Crystal record: NbWRe6P8 (P3m1)

This crystal was derived from NbWMo6P8 (P3m1; itself made from MoP by substitution) by replacing Mo by Re.

Method
PBEsol: plane-wave DFT (VASP), gave the structure
PET-OMat-S: machine-learned potential, relaxed for itself

Computing times, on virtual CPUs of a shared server
Method | k-points | One run
PBEsol (VASP) | 12×12×1 | not given
r2SCAN (GPAW) | 12×12×1 | 20 min on 8 CPUs
PET-OMat-S | n/a | under 1 s on 1 CPU
One run is the wall time to compute the 16-atom cell from scratch, at fixed geometry with those k-points, plus any analysis of its bands, orbitals and charges, which differs between methods.

The density of states is a broadened average over interpolated bands, and can be 20% or more from the value at the Fermi level itself. The formation energy's elemental references include orthorhombic P.

Structure
The crystal is trigonal (P3m1). Its primitive cell in extended XYZ format, in Å:
16
Lattice="3.2784 0 0 -1.6392 -2.8392 0 0 0 -24.477" pbc="T T T"
P 1.639 -0.946 -22.958
P 1.639 -0.946 -19.95
P 1.639 -0.946 -16.946
P 1.639 -0.946 -13.816
P 1.639 -0.946 -10.777
P 1.639 -0.946 -7.513
P 1.639 -0.946 -4.48
P 1.639 -0.946 -1.473
Nb 0 0 -9.137
Re 0 0 -24.451
Re 0 0 -21.459
Re 0 0 -18.473
Re 0 0 -12.318
Re 0 0 -5.949
Re 0 0 -2.967
W 0 0 -15.389

Properties
Method | Formation energy (eV/atom) | Volume per atom (Å³) | Bulk modulus (GPa) | Density of states within 0.4 eV of E_F (states/eV per atom)
PBEsol | −0.331 | 14.24 | n/a | 0.51
PET-OMat-S | −0.304 | 14.52 | 230 | n/a

It has no band gap in PBEsol, and the states at the Fermi level are mainly Re d.

Stability
At 0 K, PET-OMat-S finds no imaginary vibration in a supercell of 64 atoms.